Relaxed structures: In4PNSb2

In In4PNSb2, every In atom was replaced by Al or Ga. Each began in the structure of In4PNSb2, and the atoms and the lattice relaxed within its symmetry.

In4PNSb2 (Amm2), relaxed in r2SCAN+SOC (our DFT code):
{"group": "Amm2", "cell": {"a": 4.187, "b": 8.461, "c": 12.205}, "sites": [["In", "2a", 0, 0, 0.0888], ["In", "2a", 0, 0, 0.6146], ["In", "4e", 0.5, 0.2225, 0.8999], ["N", "2b", 0.5, 0, 0.9993], ["P", "2b", 0.5, 0, 0.4972], ["Sb", "4d", 0, 0.2435, 0.2502]]}

In4PNSb2 (Amm2), relaxed in SCAN+rVV10 (VASP):
{"group": "Amm2", "cell": {"a": 4.113, "b": 8.405, "c": 12.271}, "sites": [["In", "2a", 0, 0, 0.086], ["In", "2a", 0, 0, 0.6197], ["In", "4e", 0.5, 0.2252, 0.8999], ["N", "2b", 0.5, 0, 0.9967], ["P", "2b", 0.5, 0, 0.4997], ["Sb", "4d", 0, 0.2387, 0.2491]]}

In4PNSb2 (Amm2), relaxed in LDA (CP2K):
{"group": "Amm2", "cell": {"a": 4.095, "b": 8.35, "c": 12.183}, "sites": [["In", "2a", 0, 0, 0.0859], ["In", "2a", 0, 0, 0.6178], ["In", "4e", 0.5, 0.2242, 0.9004], ["N", "2b", 0.5, 0, 0.9984], ["P", "2b", 0.5, 0, 0.4982], ["Sb", "4d", 0, 0.2396, 0.2494]]}

Al4PNSb2 (Amm2), relaxed in PBEsol (our DFT code):
{"group": "Amm2", "cell": {"a": 3.752, "b": 7.828, "c": 11.343}, "sites": [["Al", "2a", 0, 0, 0.0793], ["Al", "2a", 0, 0, 0.6128], ["Al", "4e", 0.5, 0.2153, 0.9093], ["N", "2b", 0.5, 0, 0.9983], ["P", "2b", 0.5, 0, 0.4928], ["Sb", "4d", 0, 0.2405, 0.249]]}

Al4PNSb2 (Amm2), relaxed in HSE06 (our DFT code):
{"group": "Amm2", "cell": {"a": 3.815, "b": 7.848, "c": 11.228}, "sites": [["Al", "2a", 0, 0, 0.0846], ["Al", "2a", 0, 0, 0.6109], ["Al", "4e", 0.5, 0.214, 0.9071], ["N", "2b", 0.5, 0, 0.9984], ["P", "2b", 0.5, 0, 0.4929], ["Sb", "4d", 0, 0.2448, 0.2495]]}

Ga4PNSb2 (Amm2), relaxed in PBEsol (our DFT code):
{"group": "Amm2", "cell": {"a": 3.897, "b": 7.639, "c": 11.486}, "sites": [["Ga", "2a", 0, 0, 0.0791], ["Ga", "2a", 0, 0, 0.6145], ["Ga", "4e", 0.5, 0.2213, 0.9014], ["N", "2b", 0.5, 0, 0.9971], ["P", "2b", 0.5, 0, 0.5012], ["Sb", "4d", 0, 0.2388, 0.2526]]}

Ga4PNSb2 (Amm2), relaxed in r2SCAN+SOC (our DFT code):
{"group": "Amm2", "cell": {"a": 3.928, "b": 7.761, "c": 11.354}, "sites": [["Ga", "2a", 0, 0, 0.0868], ["Ga", "2a", 0, 0, 0.6112], ["Ga", "4e", 0.5, 0.2195, 0.9006], ["N", "2b", 0.5, 0, 0.998], ["P", "2b", 0.5, 0, 0.4985], ["Sb", "4d", 0, 0.246, 0.2521]]}

Ga4PNSb2 (Amm2), relaxed in SCAN+rVV10 (VASP):
{"group": "Amm2", "cell": {"a": 3.899, "b": 7.651, "c": 11.472}, "sites": [["Ga", "2a", 0, 0, 0.0803], ["Ga", "2a", 0, 0, 0.615], ["Ga", "4e", 0.5, 0.2225, 0.9009], ["N", "2b", 0.5, 0, 0.9964], ["P", "2b", 0.5, 0, 0.5019], ["Sb", "4d", 0, 0.2393, 0.2523]]}

Ga4PNSb2 (Amm2), relaxed in HSE06 (our DFT code):
{"group": "Amm2", "cell": {"a": 3.971, "b": 7.679, "c": 11.366}, "sites": [["Ga", "2a", 0, 0, 0.086], ["Ga", "2a", 0, 0, 0.6096], ["Ga", "4e", 0.5, 0.2193, 0.8995], ["N", "2b", 0.5, 0, 0.9981], ["P", "2b", 0.5, 0, 0.4991], ["Sb", "4d", 0, 0.2461, 0.2542]]}

Ga4PNSb2 (Amm2), relaxed in LDA (CP2K):
{"group": "Amm2", "cell": {"a": 3.885, "b": 7.604, "c": 11.347}, "sites": [["Ga", "2a", 0, 0, 0.0809], ["Ga", "2a", 0, 0, 0.6142], ["Ga", "4e", 0.5, 0.2219, 0.9005], ["N", "2b", 0.5, 0, 0.9973], ["P", "2b", 0.5, 0, 0.501], ["Sb", "4d", 0, 0.2404, 0.2528]]}
